Crystal record: CaIn5O8 (F-43m)

CaIn5O8 was modelled from MgGa5O8 (F-43m) by replacing Ga by In, then replacing Mg by Ca.

The geometry is from r2SCAN (VASP, 520 eV cutoff) under symmetry constraints. Values from PBEsol (VASP), the machine-learned potential MACE-MPA-0 and N12 (VASP) follow a separate relaxation.

Computing times, on virtual CPUs of a shared Intel Xeon server
Method | k-points | One run
r2SCAN (VASP) | 6×6×6 | 3.6 min on 2 CPUs
PBEsol (VASP) | 6×6×6 | 3.4 min on 1 CPU
N12 (VASP) | 6×6×6 | 98 s on 2 CPUs
HSE06 (VASP) | 6×6×6 | 25 min on 16 CPUs
MACE-MPA-0 | n/a | under 1 s on 1 CPU
One run is the wall time to compute the 14-atom cell from scratch, at fixed geometry with those k-points, plus any analysis of its bands, orbitals and charges, which differs between methods. HSE06 (VASP) takes its exact exchange from every second k-point along each axis.

N12 is a nonseparable gradient functional of the Minnesota family, fitted to molecules and solids. The density of states is a broadened average over interpolated bands, and can be 20% or more from the value at the Fermi level itself.

The crystal is cubic, F-43m (No. 216), with a = 9.297 Å. Its sites are O 16e (0.114, 0.114, 0.386), 16e (0.139, 0.139, 0.861); Ca 4a (0, 0, 0); In 4c (1/4, 1/4, 1/4), 16e (0.126, 0.126, 0.626).

Property | Method and value
Formation energy (eV/atom) | r2SCAN gives −1.984, PBEsol gives −1.818, MACE-MPA-0 gives −1.880, N12 gives −1.705
Volume per atom (Å³) | r2SCAN gives 14.35, PBEsol gives 14.26, MACE-MPA-0 gives 14.82, N12 gives 14.09
Bulk modulus (GPa) | MACE-MPA-0 gives 111
Density of states within 0.4 eV of E_F (states/eV per atom) | r2SCAN gives 0.09, PBEsol gives 0.09, N12 gives 0.09

It has no band gap in r2SCAN, and the states at the Fermi level are mainly O p and In s. It has none in HSE06 either.

At 0 K, MACE-MPA-0 finds no imaginary vibration at the zone centre.